Relaxed structures: PtIrGeSi

Biaxial strain was applied to PtIrGeSi in the (010) plane. Positive strain is tensile. Indices refer to the conventional cell of the ordered crystal (Pm). The atoms and the rest of the lattice relaxed, so that the only stress is the imposed one.

PtIrGeSi (Pm), relaxed in rev-vdW-DF2 (CP2K):
{"group": "Pm", "cell": {"a": 5.57, "b": 3.648, "c": 6.159, "beta": 90.3}, "sites": [["Ge", "1a", 0.6863, 0, 0.0914], ["Ge", "1b", 0.8189, 0.5, 0.578], ["Ir", "1b", 0.0086, 0.5, 0.2023], ["Ir", "1b", 0.4947, 0.5, 0.299], ["Pt", "1a", 0.0015, 0, 0.8086], ["Pt", "1a", 0.4843, 0, 0.6953], ["Si", "1a", 0.1908, 0, 0.4017], ["Si", "1b", 0.3149, 0.5, 0.9237]]}

PtIrGeSi (Pm), -1.5% biaxial strain in the (010) plane, relaxed in r2SCAN (VASP):
{"group": "Pm", "cell": {"a": 5.452, "b": 3.657, "c": 6.042, "beta": 90.18}, "sites": [["Ge", "1a", 0.6842, 0, 0.0925], ["Ge", "1b", 0.8213, 0.5, 0.5778], ["Ir", "1b", 0.0044, 0.5, 0.2005], ["Ir", "1b", 0.493, 0.5, 0.2998], ["Pt", "1a", 0.0026, 0, 0.8045], ["Pt", "1a", 0.4891, 0, 0.6971], ["Si", "1a", 0.1862, 0, 0.4037], ["Si", "1b", 0.3193, 0.5, 0.9241]]}

PtIrGeSi (Pm), -1.5% biaxial strain in the (010) plane, relaxed in PBEsol (VASP):
{"group": "Pm", "cell": {"a": 5.425, "b": 3.657, "c": 6.003, "beta": 90.16}, "sites": [["Ge", "1a", 0.6827, 0, 0.0938], ["Ge", "1b", 0.8224, 0.5, 0.5797], ["Ir", "1b", 0.0018, 0.5, 0.1984], ["Ir", "1b", 0.4904, 0.5, 0.3021], ["Pt", "1a", 0.0055, 0, 0.8064], ["Pt", "1a", 0.492, 0, 0.6953], ["Si", "1a", 0.1852, 0, 0.4024], ["Si", "1b", 0.3201, 0.5, 0.9219]]}

PtIrGeSi (Pm), -1.5% biaxial strain in the (010) plane, relaxed in rev-vdW-DF2 (CP2K):
{"group": "Pm", "cell": {"a": 5.487, "b": 3.701, "c": 6.066, "beta": 90.3}, "sites": [["Ge", "1a", 0.6844, 0, 0.0947], ["Ge", "1b", 0.8207, 0.5, 0.5813], ["Ir", "1b", 0.0056, 0.5, 0.2007], ["Ir", "1b", 0.4928, 0.5, 0.2999], ["Pt", "1a", 0.0034, 0, 0.8081], ["Pt", "1a", 0.4879, 0, 0.6946], ["Si", "1a", 0.1879, 0, 0.3999], ["Si", "1b", 0.3173, 0.5, 0.9207]]}

PtIrGeSi (Pm), -0.75% biaxial strain in the (010) plane, relaxed in r2SCAN (VASP):
{"group": "Pm", "cell": {"a": 5.493, "b": 3.631, "c": 6.088, "beta": 90.18}, "sites": [["Ge", "1a", 0.6849, 0, 0.0907], ["Ge", "1b", 0.8205, 0.5, 0.576], ["Ir", "1b", 0.0059, 0.5, 0.2014], ["Ir", "1b", 0.494, 0.5, 0.2992], ["Pt", "1a", 0.0016, 0, 0.8047], ["Pt", "1a", 0.4874, 0, 0.6974], ["Si", "1a", 0.1874, 0, 0.4048], ["Si", "1b", 0.3184, 0.5, 0.9258]]}

PtIrGeSi (Pm), -0.75% biaxial strain in the (010) plane, relaxed in PBEsol (VASP):
{"group": "Pm", "cell": {"a": 5.466, "b": 3.629, "c": 6.049, "beta": 90.16}, "sites": [["Ge", "1a", 0.6837, 0, 0.0918], ["Ge", "1b", 0.8214, 0.5, 0.5778], ["Ir", "1b", 0.003, 0.5, 0.1992], ["Ir", "1b", 0.4911, 0.5, 0.3016], ["Pt", "1a", 0.0048, 0, 0.8065], ["Pt", "1a", 0.4906, 0, 0.6957], ["Si", "1a", 0.1864, 0, 0.4037], ["Si", "1b", 0.3189, 0.5, 0.9237]]}

PtIrGeSi (Pm), -0.75% biaxial strain in the (010) plane, relaxed in rev-vdW-DF2 (CP2K):
{"group": "Pm", "cell": {"a": 5.528, "b": 3.675, "c": 6.113, "beta": 90.3}, "sites": [["Ge", "1a", 0.6853, 0, 0.093], ["Ge", "1b", 0.8198, 0.5, 0.5796], ["Ir", "1b", 0.0071, 0.5, 0.2016], ["Ir", "1b", 0.4938, 0.5, 0.2993], ["Pt", "1a", 0.0025, 0, 0.8086], ["Pt", "1a", 0.4862, 0, 0.6949], ["Si", "1a", 0.1893, 0, 0.4008], ["Si", "1b", 0.3161, 0.5, 0.9222]]}

PtIrGeSi (Pm), +0.75% biaxial strain in the (010) plane, relaxed in r2SCAN (VASP):
{"group": "Pm", "cell": {"a": 5.576, "b": 3.579, "c": 6.18, "beta": 90.18}, "sites": [["Ge", "1a", 0.6867, 0, 0.0874], ["Ge", "1b", 0.8189, 0.5, 0.5729], ["Ir", "1b", 0.0087, 0.5, 0.2032], ["Ir", "1b", 0.4959, 0.5, 0.2981], ["Pt", "1a", 0.4839, 0, 0.698], ["Pt", "1a", 0.9998, 0, 0.8052], ["Si", "1a", 0.1901, 0, 0.4066], ["Si", "1b", 0.3161, 0.5, 0.9286]]}

PtIrGeSi (Pm), +0.75% biaxial strain in the (010) plane, relaxed in PBEsol (VASP):
{"group": "Pm", "cell": {"a": 5.549, "b": 3.572, "c": 6.141, "beta": 90.16}, "sites": [["Ge", "1a", 0.6855, 0, 0.0881], ["Ge", "1b", 0.8197, 0.5, 0.5742], ["Ir", "1b", 0.0055, 0.5, 0.2008], ["Ir", "1b", 0.4927, 0.5, 0.3006], ["Pt", "1a", 0.0034, 0, 0.8068], ["Pt", "1a", 0.4876, 0, 0.6963], ["Si", "1a", 0.1889, 0, 0.4061], ["Si", "1b", 0.3168, 0.5, 0.927]]}

PtIrGeSi (Pm), +0.75% biaxial strain in the (010) plane, relaxed in rev-vdW-DF2 (CP2K):
{"group": "Pm", "cell": {"a": 5.612, "b": 3.622, "c": 6.205, "beta": 90.3}, "sites": [["Ge", "1a", 0.6871, 0, 0.0898], ["Ge", "1b", 0.818, 0.5, 0.5766], ["Ir", "1b", 0.0101, 0.5, 0.2033], ["Ir", "1b", 0.4956, 0.5, 0.2985], ["Pt", "1a", 0.0007, 0, 0.8092], ["Pt", "1a", 0.4826, 0, 0.6954], ["Si", "1a", 0.1923, 0, 0.4024], ["Si", "1b", 0.3136, 0.5, 0.925]]}

PtIrGeSi (Pm), +1.5% biaxial strain in the (010) plane, relaxed in r2SCAN (VASP):
{"group": "Pm", "cell": {"a": 5.618, "b": 3.553, "c": 6.226, "beta": 90.18}, "sites": [["Ge", "1a", 0.6874, 0, 0.0858], ["Ge", "1b", 0.8185, 0.5, 0.5713], ["Ir", "1b", 0.0102, 0.5, 0.2039], ["Ir", "1b", 0.4968, 0.5, 0.2978], ["Pt", "1a", 0.4819, 0, 0.6982], ["Pt", "1a", 0.9987, 0, 0.8056], ["Si", "1a", 0.1913, 0, 0.4074], ["Si", "1b", 0.3153, 0.5, 0.9299]]}

PtIrGeSi (Pm), +1.5% biaxial strain in the (010) plane, relaxed in PBEsol (VASP):
{"group": "Pm", "cell": {"a": 5.59, "b": 3.541, "c": 6.186, "beta": 90.16}, "sites": [["Ge", "1a", 0.6862, 0, 0.0862], ["Ge", "1b", 0.8189, 0.5, 0.5725], ["Ir", "1b", 0.0067, 0.5, 0.2014], ["Ir", "1b", 0.4934, 0.5, 0.3003], ["Pt", "1a", 0.0029, 0, 0.807], ["Pt", "1a", 0.4861, 0, 0.6966], ["Si", "1a", 0.19, 0, 0.4074], ["Si", "1b", 0.3159, 0.5, 0.9286]]}

PtIrGeSi (Pm), +1.5% biaxial strain in the (010) plane, relaxed in rev-vdW-DF2 (CP2K):
{"group": "Pm", "cell": {"a": 5.654, "b": 3.595, "c": 6.251, "beta": 90.3}, "sites": [["Ge", "1a", 0.6878, 0, 0.0881], ["Ge", "1b", 0.8172, 0.5, 0.5751], ["Ir", "1b", 0.0115, 0.5, 0.204], ["Ir", "1b", 0.4964, 0.5, 0.2981], ["Pt", "1a", 0.4808, 0, 0.6955], ["Pt", "1a", 0.9999, 0, 0.8097], ["Si", "1a", 0.1938, 0, 0.4031], ["Si", "1b", 0.3124, 0.5, 0.9262]]}

PtIrGeSi (Pm), +1.5% biaxial strain in the (010) plane, other dimensions held, relaxed in r2SCAN (VASP):
{"group": "Pm", "cell": {"a": 5.618, "b": 3.605, "c": 6.226, "beta": 90.18}, "sites": [["Ge", "1a", 0.6883, 0, 0.0881], ["Ge", "1b", 0.818, 0.5, 0.5731], ["Ir", "1b", 0.0114, 0.5, 0.205], ["Ir", "1b", 0.4982, 0.5, 0.2964], ["Pt", "1a", 0.4803, 0, 0.6984], ["Pt", "1a", 0.9967, 0, 0.8053], ["Si", "1a", 0.1923, 0, 0.4051], ["Si", "1b", 0.3148, 0.5, 0.9285]]}

PtIrGeSi (Pm), +1.5% biaxial strain in the (010) plane, other dimensions held, relaxed in PBEsol (VASP):
{"group": "Pm", "cell": {"a": 5.59, "b": 3.601, "c": 6.186, "beta": 90.16}, "sites": [["Ge", "1a", 0.6871, 0, 0.089], ["Ge", "1b", 0.8185, 0.5, 0.5745], ["Ir", "1b", 0.008, 0.5, 0.2025], ["Ir", "1b", 0.4949, 0.5, 0.2989], ["Pt", "1a", 0.0008, 0, 0.8068], ["Pt", "1a", 0.4843, 0, 0.6967], ["Si", "1a", 0.1911, 0, 0.4047], ["Si", "1b", 0.3154, 0.5, 0.9268]]}

PtIrGeSi (Pm), +1.5% biaxial strain in the (010) plane, other dimensions held, relaxed in rev-vdW-DF2 (CP2K):
{"group": "Pm", "cell": {"a": 5.654, "b": 3.649, "c": 6.251, "beta": 90.3}, "sites": [["Ge", "1a", 0.6887, 0, 0.0906], ["Ge", "1b", 0.8168, 0.5, 0.577], ["Ir", "1b", 0.0128, 0.5, 0.2051], ["Ir", "1b", 0.4978, 0.5, 0.2967], ["Pt", "1a", 0.4792, 0, 0.6955], ["Pt", "1a", 0.9982, 0, 0.8098], ["Si", "1a", 0.1947, 0, 0.4007], ["Si", "1b", 0.3118, 0.5, 0.9246]]}
